Ga3Al2BAs6 (Cm)

The starting structure is that of AlAs (F-43m), with 1/2 of the Al replaced by Ga and 1/6 of the Al replaced by B in one ordered arrangement.

Method
We optimised the atoms and lattice with plane-wave HSE06 in VASP, keeping the symmetry. For comparison we relaxed it with r2SCAN (VASP) and the machine-learned potential PET-OMAD-S.

Computing times, on virtual CPUs of a shared Intel Xeon server
Method | k-points | One run
HSE06 (VASP) | 3×2×3 | 6.1 min on 16 CPUs
r2SCAN (VASP) | 7×4×7 | 2.5 min on 8 CPUs
PET-OMAD-S | n/a | under 1 s on 1 CPU
One run is the wall time to compute the 12-atom cell from scratch, at fixed geometry with those k-points, plus any analysis of its bands, orbitals and charges, which differs between methods. Semilocal runs correct the energies, forces and stresses of HSE06 (VASP) for a coarse k-mesh, and a single run's time leaves them out.

The HSE06 k-mesh is coarse, which can put its gap about 0.1 eV off.

Structure
The crystal is monoclinic (Cm). Its primitive cell in extended XYZ format, in Å:
12
Lattice="0 3.9042 0 -2.2808 0 6.3998 10.1882 -1.9521 -0.0266" pbc="T T T"
B 4.565 0 6.358
Al 1.183 1.952 6.37
Al 2.289 0 3.251
Ga 10.124 1.952 -0.006
Ga 8.988 0 3.108
Ga 5.646 1.952 3.193
As 8.827 0 0.682
As 5.86 1.952 0.655
As 2.29 0 0.827
As 7.914 1.952 3.988
As 4.53 0 4.217
As 1.08 1.952 3.955

Properties
Property | HSE06 | r2SCAN | PET-OMAD-S
Band gap (eV) | 1.14 | 0.65 | n/a
Formation energy (eV/atom) | −0.366 | −0.358 | −0.212
Volume per atom (Å³) | 21.19 | 21.23 | 21.14
Bulk modulus (GPa) | n/a | n/a | 72
Harmonic-mean electron mass (m_e) | n/a | 0.110 | n/a

In HSE06 the gap is direct; the valence edge is mainly As p. SOGGA11 typically makes a semiconductor's gap 1.0 eV too narrow. SOGGA11 in the program VASP disagrees on the band gap, giving 0.30 eV. PBEsol in the program VASP disagrees on the band gap, giving 0.32 eV.

Stability
At 0 K, PET-OMAD-S finds no imaginary vibration in a supercell of 48 atoms.